Relaxed structures: Rb2GeBr2I2

Biaxial strain was applied to Rb2GeBr2I2 in the (001) plane. Positive strain is tensile. Indices refer to the conventional cell of the ordered crystal (I4/mmm). The atoms and the rest of the lattice relaxed, so that the only stress is the imposed one.

Rb2GeBr2I2 (I4/mmm), relaxed in PBEsol (VASP):
{"group": "I4/mmm", "cell": {"a": 5.43, "c": 18.108}, "sites": [["Br", "4c", 0, 0.5, 0], ["Ge", "2a", 0, 0, 0], ["I", "4e", 0, 0, 0.1645], ["Rb", "4e", 0, 0, 0.3664]]}

Rb2GeBr2I2 (I4/mmm), relaxed in LDA (GPAW):
{"group": "I4/mmm", "cell": {"a": 5.327, "c": 17.628}, "sites": [["Br", "4c", 0, 0.5, 0], ["Ge", "2a", 0, 0, 0], ["I", "4e", 0, 0, 0.1669], ["Rb", "4e", 0, 0, 0.3672]]}

Rb2GeBr2I2 (I4/mmm), relaxed in LAK (VASP):
{"group": "I4/mmm", "cell": {"a": 5.547, "c": 18.342}, "sites": [["Br", "4c", 0, 0.5, 0], ["Ge", "2a", 0, 0, 0], ["I", "4e", 0, 0, 0.167], ["Rb", "4e", 0, 0, 0.3671]]}

Rb2GeBr2I2 (I4/mmm), -2% biaxial strain in the (001) plane, relaxed in HSE06 (VASP):
{"group": "I4/mmm", "cell": {"a": 5.425, "c": 18.67}, "sites": [["Br", "4c", 0, 0.5, 0], ["Ge", "2a", 0, 0, 0], ["I", "4e", 0, 0, 0.1625], ["Rb", "4e", 0, 0, 0.3646]]}

Rb2GeBr2I2 (I4/mmm), -2% biaxial strain in the (001) plane, relaxed in PBEsol (VASP):
{"group": "I4/mmm", "cell": {"a": 5.322, "c": 18.259}, "sites": [["Br", "4c", 0, 0.5, 0], ["Ge", "2a", 0, 0, 0], ["I", "4e", 0, 0, 0.1641], ["Rb", "4e", 0, 0, 0.3652]]}

Rb2GeBr2I2 (I4/mmm), -2% biaxial strain in the (001) plane, relaxed in r2SCAN (VASP):
{"group": "I4/mmm", "cell": {"a": 5.383, "c": 18.528}, "sites": [["Br", "4c", 0, 0.5, 0], ["Ge", "2a", 0, 0, 0], ["I", "4e", 0, 0, 0.1641], ["Rb", "4e", 0, 0, 0.3654]]}

Rb2GeBr2I2 (I4/mmm), -2% biaxial strain in the (001) plane, relaxed in LAK (VASP):
{"group": "I4/mmm", "cell": {"a": 5.436, "c": 18.527}, "sites": [["Br", "4c", 0, 0.5, 0], ["Ge", "2a", 0, 0, 0], ["I", "4e", 0, 0, 0.1668], ["Rb", "4e", 0, 0, 0.3655]]}

Rb2GeBr2I2 (I4/mmm), -1% biaxial strain in the (001) plane, relaxed in HSE06 (VASP):
{"group": "I4/mmm", "cell": {"a": 5.48, "c": 18.581}, "sites": [["Br", "4c", 0, 0.5, 0], ["Ge", "2a", 0, 0, 0], ["I", "4e", 0, 0, 0.1626], ["Rb", "4e", 0, 0, 0.3652]]}

Rb2GeBr2I2 (I4/mmm), -1% biaxial strain in the (001) plane, relaxed in PBEsol (VASP):
{"group": "I4/mmm", "cell": {"a": 5.376, "c": 18.184}, "sites": [["Br", "4c", 0, 0.5, 0], ["Ge", "2a", 0, 0, 0], ["I", "4e", 0, 0, 0.1643], ["Rb", "4e", 0, 0, 0.3657]]}

Rb2GeBr2I2 (I4/mmm), -1% biaxial strain in the (001) plane, relaxed in r2SCAN (VASP):
{"group": "I4/mmm", "cell": {"a": 5.438, "c": 18.448}, "sites": [["Br", "4c", 0, 0.5, 0], ["Ge", "2a", 0, 0, 0], ["I", "4e", 0, 0, 0.1642], ["Rb", "4e", 0, 0, 0.366]]}

Rb2GeBr2I2 (I4/mmm), -1% biaxial strain in the (001) plane, relaxed in LAK (VASP):
{"group": "I4/mmm", "cell": {"a": 5.491, "c": 18.433}, "sites": [["Br", "4c", 0, 0.5, 0], ["Ge", "2a", 0, 0, 0], ["I", "4e", 0, 0, 0.1669], ["Rb", "4e", 0, 0, 0.3663]]}

Rb2GeBr2I2 (I4/mmm), +1% biaxial strain in the (001) plane, relaxed in HSE06 (VASP):
{"group": "I4/mmm", "cell": {"a": 5.591, "c": 18.404}, "sites": [["Br", "4c", 0, 0.5, 0], ["Ge", "2a", 0, 0, 0], ["I", "4e", 0, 0, 0.1631], ["Rb", "4e", 0, 0, 0.3666]]}

Rb2GeBr2I2 (I4/mmm), +1% biaxial strain in the (001) plane, relaxed in PBEsol (VASP):
{"group": "I4/mmm", "cell": {"a": 5.485, "c": 18.032}, "sites": [["Br", "4c", 0, 0.5, 0], ["Ge", "2a", 0, 0, 0], ["I", "4e", 0, 0, 0.1647], ["Rb", "4e", 0, 0, 0.367]]}

Rb2GeBr2I2 (I4/mmm), +1% biaxial strain in the (001) plane, relaxed in r2SCAN (VASP):
{"group": "I4/mmm", "cell": {"a": 5.547, "c": 18.291}, "sites": [["Br", "4c", 0, 0.5, 0], ["Ge", "2a", 0, 0, 0], ["I", "4e", 0, 0, 0.1645], ["Rb", "4e", 0, 0, 0.3673]]}

Rb2GeBr2I2 (I4/mmm), +1% biaxial strain in the (001) plane, relaxed in LAK (VASP):
{"group": "I4/mmm", "cell": {"a": 5.602, "c": 18.249}, "sites": [["Br", "4c", 0, 0.5, 0], ["Ge", "2a", 0, 0, 0], ["I", "4e", 0, 0, 0.1672], ["Rb", "4e", 0, 0, 0.3679]]}

Rb2GeBr2I2 (I4/mmm), +2% biaxial strain in the (001) plane, relaxed in HSE06 (VASP):
{"group": "I4/mmm", "cell": {"a": 5.647, "c": 18.306}, "sites": [["Br", "4c", 0, 0.5, 0], ["Ge", "2a", 0, 0, 0], ["I", "4e", 0, 0, 0.1634], ["Rb", "4e", 0, 0, 0.3673]]}

Rb2GeBr2I2 (I4/mmm), +2% biaxial strain in the (001) plane, relaxed in PBEsol (VASP):
{"group": "I4/mmm", "cell": {"a": 5.539, "c": 17.956}, "sites": [["Br", "4c", 0, 0.5, 0], ["Ge", "2a", 0, 0, 0], ["I", "4e", 0, 0, 0.1649], ["Rb", "4e", 0, 0, 0.3677]]}

Rb2GeBr2I2 (I4/mmm), +2% biaxial strain in the (001) plane, relaxed in r2SCAN (VASP):
{"group": "I4/mmm", "cell": {"a": 5.602, "c": 18.213}, "sites": [["Br", "4c", 0, 0.5, 0], ["Ge", "2a", 0, 0, 0], ["I", "4e", 0, 0, 0.1646], ["Rb", "4e", 0, 0, 0.368]]}

Rb2GeBr2I2 (I4/mmm), +2% biaxial strain in the (001) plane, relaxed in LDA (GPAW):
{"group": "I4/mmm", "cell": {"a": 5.433, "c": 17.479}, "sites": [["Br", "4c", 0, 0.5, 0], ["Ge", "2a", 0, 0, 0], ["I", "4e", 0, 0, 0.1674], ["Rb", "4e", 0, 0, 0.3687]]}

Rb2GeBr2I2 (I4/mmm), +2% biaxial strain in the (001) plane, relaxed in LAK (VASP):
{"group": "I4/mmm", "cell": {"a": 5.658, "c": 18.156}, "sites": [["Br", "4c", 0, 0.5, 0], ["Ge", "2a", 0, 0, 0], ["I", "4e", 0, 0, 0.1674], ["Rb", "4e", 0, 0, 0.3687]]}

Rb2GeBr2I2 (I4/mmm), +2% biaxial strain in the (001) plane, other dimensions held, relaxed in HSE06 (VASP):
{"group": "I4/mmm", "cell": {"a": 5.647, "c": 18.498}, "sites": [["Br", "4c", 0, 0.5, 0], ["Ge", "2a", 0, 0, 0], ["I", "4e", 0, 0, 0.1623], ["Rb", "4e", 0, 0, 0.3671]]}

Rb2GeBr2I2 (I4/mmm), +2% biaxial strain in the (001) plane, other dimensions held, relaxed in PBEsol (VASP):
{"group": "I4/mmm", "cell": {"a": 5.539, "c": 18.108}, "sites": [["Br", "4c", 0, 0.5, 0], ["Ge", "2a", 0, 0, 0], ["I", "4e", 0, 0, 0.164], ["Rb", "4e", 0, 0, 0.3675]]}

Rb2GeBr2I2 (I4/mmm), +2% biaxial strain in the (001) plane, other dimensions held, relaxed in r2SCAN (VASP):
{"group": "I4/mmm", "cell": {"a": 5.602, "c": 18.369}, "sites": [["Br", "4c", 0, 0.5, 0], ["Ge", "2a", 0, 0, 0], ["I", "4e", 0, 0, 0.1638], ["Rb", "4e", 0, 0, 0.3678]]}

Rb2GeBr2I2 (I4/mmm), +2% biaxial strain in the (001) plane, other dimensions held, relaxed in LAK (VASP):
{"group": "I4/mmm", "cell": {"a": 5.658, "c": 18.34}, "sites": [["Br", "4c", 0, 0.5, 0], ["Ge", "2a", 0, 0, 0], ["I", "4e", 0, 0, 0.1665], ["Rb", "4e", 0, 0, 0.3682]]}
